Relaxed structures: HfZrSn2S8

Sheets with different numbers of layers were taken from layered HfZrSn2S8, stacked as in the bulk. Each sheet stands free in vacuum, and its atoms and in-plane lattice relaxed.

A sheet of HfZrSn2S8 (Pm), 1 layer, relaxed in PBE+D3(BJ):
12
Lattice="3.6452 0 0 0 12.6995 0 0 0 16.0093" pbc="T T F"
S 1.823 1.019 6.431
S 0 4.216 6.486
S 1.823 7.475 6.577
S 0 10.484 6.621
Hf 0 12.665 7.837
Sn 1.823 3.166 7.978
Sn 0 6.349 7.966
Zr 1.823 9.571 8.214
S 0 2.068 9.399
S 1.823 11.777 9.418
S 1.823 5.296 9.457
S 0 8.46 9.587

A sheet of HfZrSn2S8 (Pm), 2 layers, relaxed in PBE+D3(BJ):
24
Lattice="3.644 0 0 0 12.6949 0 0 0 21.8114" pbc="T T F"
S 1.822 1.026 6.451
S 0 4.198 6.502
S 1.822 7.442 6.539
S 0 10.516 6.566
Hf 0 12.661 7.857
Sn 1.822 3.158 8
Sn 0 6.343 7.954
Zr 1.822 9.566 8.13
S 0 2.061 9.426
S 1.822 11.736 9.406
S 1.822 5.302 9.457
S 0 8.477 9.516
S 1.822 7.422 12.3
S 0 10.618 12.31
S 1.822 1.181 12.357
S 0 4.233 12.415
Hf 0 6.377 13.707
Sn 0 0.07 13.764
Sn 1.822 9.578 13.81
Zr 1.822 3.281 13.973
S 0 8.493 15.245
S 1.822 5.452 15.258
S 1.822 11.723 15.262
S 0 2.179 15.361
